HfTiH4 (P4/mmm)

This crystal was derived from TiH2 (I4/mmm) by making a 1 + 1 superlattice of Ti and Hf (001) planes.

PBEsol: plane-wave DFT (VASP), gave the structure
MACE-MPA-0: machine-learned potential, relaxed for itself

Computing times, on virtual CPUs of a shared server
Method | k-points | One run
PBEsol (VASP) | 11×11×9 | not given
TPSS (Quantum ESPRESSO) | 11×11×9 | 2.2 min on 2 CPUs
MACE-MPA-0 | n/a | under 1 s on 1 CPU
One run is the wall time to compute the 6-atom cell from scratch, at fixed geometry with those k-points, plus any analysis of its bands, orbitals and charges, which differs between methods.

The density of states is a broadened average over interpolated bands, and can be 20% or more from the value at the Fermi level itself.

data_HfTiH4
_symmetry_space_group_name_H-M 'P4/mmm'
_symmetry_Int_Tables_number 123
_cell_length_a 3.312
_cell_length_b 3.312
_cell_length_c 4.232
_cell_angle_alpha 90
_cell_angle_beta 90
_cell_angle_gamma 90
loop_
_atom_site_label
_atom_site_fract_x
_atom_site_fract_y
_atom_site_fract_z
H1 0 0.5 0.2653
Hf1 0 0 0
Ti1 0.5 0.5 0.5

Property | Method and value
Formation energy (eV/atom) | PBEsol gives −0.591, MACE-MPA-0 gives −0.563
Volume per atom (Å³) | PBEsol gives 7.74, MACE-MPA-0 gives 8.02
Bulk modulus (GPa) | MACE-MPA-0 gives 166
Density of states within 0.4 eV of E_F (states/eV per atom) | PBEsol gives 0.32

It has no band gap in PBEsol, and the states at the Fermi level are mainly Ti d and Hf d.

At 0 K, MACE-MPA-0 finds no imaginary vibration in a supercell of 48 atoms.